Relaxed structures: Ag2MnSbSe4

One point defect at a time was put into Ag2MnSbSe4: Se vacancy (site 1 of 3); Ag vacancy; Sb vacancy. The perfect cell has 32 atoms. Its lattice was held, and the atoms relaxed.

Ag2MnSbSe4 (Pmn21), spin-polarized, relaxed in r2SCAN:
{"group": "Pmn2_1", "cell": {"a": 8.591, "b": 7.385, "c": 6.937}, "sites": [["Ag", "4b", 0.25, 0.182, 0.9969], ["Mn", "2a", 0, 0.3323, 0.5047], ["Sb", "2a", 0, 0.6783, 0.0086], ["Se", "2a", 0, 0.3472, 0.14], ["Se", "2a", 0, 0.6503, 0.6303], ["Se", "4b", 0.2309, 0.16, 0.6186]]}

A neutral Se vacancy (site 1 of 3) in Ag2MnSbSe4 (Pmn21), 32-atom cell, spin-polarized, relaxed in r2SCAN:
31
Lattice="0 7.3847 6.9373 0 -7.3847 6.9373 8.5911 0 6.9373" pbc="T T T"
Se 0 2.447 2.344
Se 1.897 -1.245 2.777
Mn 0 -2.643 3.515
Ag 2.033 1.291 3.632
Se 0 -2.793 6.123
Se 4.396 -2.591 6.05
Se 1.971 1.204 6.261
Sb 0 -5.389 6.71
Sb 0 2.777 6.891
Mn 4.067 2.468 6.981
Ag 2.263 -1.42 7.059
Ag 5.965 -0.921 7.288
Mn 0 -2.499 8.792
Se 4.139 -4.822 9.482
Se 0 2.425 9.479
Se 4.452 2.563 9.482
Se 1.885 -1.21 9.675
Se 6.694 -1.245 9.714
Sb 4.243 -2.361 10.346
Ag 2.265 1.364 10.316
Sb 4.348 5.023 10.346
Ag 6.558 1.291 10.569
Se 5.996 -6.094 12.936
Se 2.596 1.29 12.936
Se 4.195 -2.591 12.987
Se 6.62 1.204 13.199
Mn 4.524 2.468 13.918
Ag 6.328 -1.42 13.996
Ag 2.626 -0.921 14.226
Se 6.707 -1.21 16.613
Ag 6.326 1.364 17.253

A neutral Se vacancy (site 1 of 3) in Ag2MnSbSe4 (Pmn21), 32-atom cell, spin-polarized, relaxed in PBEsol:
31
Lattice="0 6.9905 6.7576 0 -6.9905 6.7576 8.7413 0 6.7576" pbc="T T T"
Se 0 2.248 2.286
Se 1.828 -1.217 2.63
Mn 0 -2.537 3.437
Ag 2.141 1.278 3.435
Se 0 -2.633 5.943
Se 4.214 -2.407 5.873
Se 6.055 1.282 5.936
Se 2.002 1.208 6.035
Sb 0 -5.261 6.481
Sb 0 2.739 6.741
Mn 4.074 2.369 6.799
Ag 2.146 -1.278 6.977
Ag 5.966 -1.014 7.049
Mn 0 -2.373 8.49
Se 4.314 -4.586 9.246
Se 4.427 2.404 9.246
Se 0 2.195 9.294
Se 6.913 -1.217 9.387
Se 1.777 -1.267 9.565
Sb 4.383 -2.075 9.991
Sb 4.358 4.916 9.991
Ag 2.283 1.251 10.129
Ag 6.6 1.278 10.193
Se 4.527 -2.407 12.631
Se 2.686 1.282 12.694
Se 6.739 1.208 12.793
Mn 4.668 2.369 13.556
Ag 6.595 -1.278 13.735
Ag 2.776 -1.014 13.807
Se 6.964 -1.267 16.323
Ag 6.458 1.251 16.887

A neutral Ag vacancy in Ag2MnSbSe4 (Pmn21), 32-atom cell, spin-polarized, relaxed in r2SCAN:
31
Lattice="0 7.3847 6.9373 0 -7.3847 6.9373 8.5911 0 6.9373" pbc="T T T"
Se 0 2.555 2.489
Ag 2.116 1.312 3.557
Se 4.052 -2.472 5.992
Se 0.224 -2.538 6.084
Se 2.08 1.183 6.194
Se 6.143 1.181 6.173
Ag 6.286 -1.416 6.888
Mn 4.136 2.468 6.881
Se 4.305 -4.858 9.423
Se 2.304 -1.276 9.425
Se 4.217 2.61 9.436
Se 6.452 -1.27 9.597
Se 0.075 2.523 9.634
Se 1.968 6.162 9.609
Mn 0.139 -2.439 10.268
Sb 4.311 -2.488 10.373
Ag 6.394 1.381 10.362
Sb 4.31 5.037 10.366
Mn 8.57 -2.526 10.519
Ag 2.195 1.15 10.529
Se 8.554 4.971 12.798
Se 4.325 -2.495 12.943
Se 6.39 1.224 13.022
Se 2.362 1.221 13.152
Sb 8.571 -4.988 13.747
Mn 4.385 2.575 13.742
Ag 6.595 -1.372 13.833
Ag 2.11 -1.344 13.918
Sb 8.581 2.535 13.873
Se 6.7 -1.169 16.464
Ag 6.474 1.31 17.436

A neutral Ag vacancy in Ag2MnSbSe4 (Pmn21), 32-atom cell, spin-polarized, relaxed in PBEsol:
31
Lattice="0 6.9905 6.7576 0 -6.9905 6.7576 8.7413 0 6.7576" pbc="T T T"
Se 0.01 2.42 2.532
Se 1.846 -1.169 2.629
Ag 2.194 1.318 3.47
Se 0.015 4.633 5.812
Se 0.081 -2.409 5.867
Se 4.091 -2.285 5.887
Se 2.503 1.097 6.035
Se 6.167 1.119 5.959
Ag 6.415 -1.464 6.647
Sb 0.068 2.132 6.653
Mn 4.34 2.332 6.787
Se 1.98 -1.246 9.103
Se 4.382 -4.589 9.198
Se 6.827 -1.184 9.227
Se 4.334 2.409 9.218
Se 0.072 2.407 9.312
Mn 0.12 -2.301 10.115
Sb 4.338 -2.118 10.088
Ag 6.541 1.275 10.107
Sb 4.358 4.909 10.053
Mn 8.668 -2.341 10.2
Ag 2.21 1.106 10.16
Se 2.536 1.238 12.732
Se 6.257 1.175 12.693
Se 4.349 -2.409 12.776
Sb 8.736 -4.873 13.389
Ag 6.616 -1.317 13.497
Mn 4.439 2.478 13.487
Ag 2.165 -1.215 13.571
Se 6.955 -1.154 16.082
Ag 6.591 1.315 16.911

A neutral Sb vacancy in Ag2MnSbSe4 (Pmn21), 32-atom cell, spin-polarized, relaxed in r2SCAN:
31
Lattice="0 7.3847 6.9373 0 -7.3847 6.9373 8.5911 0 6.9373" pbc="T T T"
Se 0 2.594 2.591
Mn 0 -2.732 3.344
Ag 2.169 1.281 3.569
Se 0 4.477 5.792
Se 0 -2.526 5.962
Se 4.359 -2.534 6.078
Se 2.415 1.235 6.138
Ag 6.762 -1.459 6.908
Mn 4.324 2.467 6.923
Sb 0 -4.874 6.962
Ag 2.212 -1.208 6.971
Se 0 2.595 9.025
Se 4.355 -4.86 9.482
Se 4.236 2.524 9.482
Se 6.648 -1.261 9.594
Se 1.973 -1.093 9.619
Se 1.943 6.123 9.594
Sb 4.294 -2.395 10.364
Mn 0 -2.341 10.412
Sb 4.297 4.989 10.364
Ag 6.422 1.281 10.506
Ag 1.824 1.529 10.463
Se 4.232 -2.534 13.015
Se 6.491 -6.153 13.103
Se 2.1 1.232 13.103
Se 6.176 1.235 13.075
Ag 1.829 -1.459 13.846
Ag 6.379 -1.208 13.908
Mn 4.267 2.467 13.861
Se 6.619 -1.093 16.557
Ag 6.767 1.529 17.4

A neutral Sb vacancy in Ag2MnSbSe4 (Pmn21), 32-atom cell, spin-polarized, relaxed in PBEsol:
31
Lattice="0 6.9905 6.7576 0 -6.9905 6.7576 8.7413 0 6.7576" pbc="T T T"
Se 0 2.463 2.646
Mn 0 -2.805 3.376
Ag 2.218 1.177 3.472
Se 0 4.68 5.628
Se 0 -2.446 5.84
Se 4.323 -2.404 5.914
Se 2.399 1.264 6.048
Sb 0 -4.896 6.728
Ag 6.612 -1.3 6.731
Ag 2.149 -1.191 6.79
Mn 4.302 2.321 6.755
Se 0 2.393 8.641
Se 4.448 -4.668 9.226
Se 4.293 2.323 9.226
Se 6.938 -1.34 9.36
Se 1.744 -1.027 9.378
Se 1.803 5.651 9.36
Sb 4.433 -2.164 10.002
Sb 4.308 4.826 10.002
Mn 0 -2.26 10.133
Ag 6.523 1.177 10.23
Ag 1.748 1.559 10.257
Se 6.214 -5.802 12.686
Se 4.418 -2.404 12.672
Se 2.528 1.189 12.686
Se 6.342 1.264 12.806
Ag 2.129 -1.3 13.488
Ag 6.592 -1.191 13.548
Mn 4.439 2.321 13.512
Se 6.997 -1.027 16.136
Ag 6.993 1.559 17.014
